Relaxed structures: Sn3GeSSe7

Sheets with different numbers of layers were taken from layered Sn3GeSSe7, stacked as in the bulk. Each sheet stands free in vacuum, and its atoms and in-plane lattice relaxed.

A sheet of Sn3GeSSe7 (Pm), 1 layer, relaxed in PBE+D3(BJ) (VASP):
12
Lattice="12.9667 0 0 0 3.7553 0 0 0 16.3828" pbc="T T F"
Se 2.16 0 6.535
Se 5.526 1.878 6.597
Se 11.841 1.878 6.624
Se 8.545 0 6.667
Sn 3.317 1.878 8.115
Sn 0.013 0 8.213
Ge 6.449 0 8.163
Sn 9.659 1.878 8.268
S 4.448 0 9.533
Se 7.382 1.878 9.728
Se 1.18 1.878 9.802
Se 10.797 0 9.869

A sheet of Sn3GeSSe7 (Pm), 2 layers, relaxed in PBE+D3(BJ) (VASP):
24
Lattice="12.992 0 0 0 3.763 0 0 0 22.314" pbc="T T F"
Se 2.18 0 6.495
Se 5.543 1.882 6.593
Se 11.855 1.882 6.584
Se 8.561 0 6.66
Sn 3.323 1.882 8.088
Sn 0.021 0 8.153
Ge 6.459 0 8.163
Sn 9.682 1.882 8.248
S 4.44 0 9.519
Se 1.179 1.882 9.747
Se 7.395 1.882 9.716
Se 10.837 0 9.834
Se 8.566 0 12.47
Se 5.266 1.882 12.588
Se 11.975 1.882 12.557
Se 2.014 0 12.652
Sn 9.736 1.882 14.045
Ge 12.885 0 14.128
Sn 6.417 0 14.159
Sn 3.111 1.882 14.258
S 10.859 0 15.466
Se 0.812 1.882 15.696
Se 7.604 1.882 15.734
Se 4.256 0 15.85
